Crystal record: Sc3In3Sb2Se4 (P-1)

This crystal was modelled from Sc3SbTe2 (Immm) by rearranging the Sb and Te atoms into a pattern of space group C2/c, then replacing 50% of the Sc by In in an ordered pattern, then replacing Te by Se.

How was it computed?
We optimised the atoms and lattice with plane-wave r2SCAN in VASP, keeping the symmetry. We then ran TM (VASP) on the result. For comparison we relaxed it with PBEsol (VASP) and the machine-learned potential PET-OMat-S.

Computing times, on virtual CPUs of a shared Intel Xeon server
Method | k-points | One run
r2SCAN (VASP) | 5×5×5 | not given
r2SCAN (GPAW) | 5×5×5 | 19 min on 8 CPUs
PBEsol (VASP) | 5×5×5 | not given
TM (VASP) | 5×5×5 | not given
PET-OMat-S | n/a | under 1 s on 1 CPU
One run is the wall time to compute the 12-atom cell from scratch, at fixed geometry with those k-points, plus any analysis of its bands, orbitals and charges, which differs between methods.

TM is Tao and Mo's meta-GGA, which comes from an expansion of the density matrix. The density of states is a broadened average over interpolated bands, and can be 20% or more from the value at the Fermi level itself.

Where are the atoms?
The crystal is triclinic (P-1). Its primitive cell in extended XYZ format, in Å:
12
Lattice="4.5412 6.3294 0.2673 3.9897 -5.9382 0.0071 -2.4678 -3.2978 -6.1763" pbc="T T T"
Sc 5.977 -3.012 -5.904
Sc 1.929 -3.013 -2.011
Sc -0.045 0.017 -4.026
In 4.26 0.105 -0.042
In 2.205 3.12 -1.881
In 4.139 0.197 -3.712
Sb 4.19 -2.975 0.064
Sb -0.332 -3.052 -4.085
Se 2.039 0.215 -5.884
Se 3.892 -3.21 -4.046
Se 6.677 0.613 -1.712
Se 1.723 -0.31 -2.042

What does the calculation predict?
Formation energy (eV/atom): r2SCAN gives −1.029, PBEsol gives −0.863, PET-OMat-S gives −0.858
Volume per atom (Å³): r2SCAN gives 26.26, PBEsol gives 25.06, PET-OMat-S gives 26.72
Bulk modulus (GPa): PET-OMat-S gives 41
Density of states within 0.4 eV of E_F (states/eV per atom): r2SCAN gives 0.14, PBEsol gives 0.23, TM gives 0.19

It has no band gap in r2SCAN.

What is known of its stability?
At 0 K, PET-OMat-S finds a vibration that is very soft or unstable.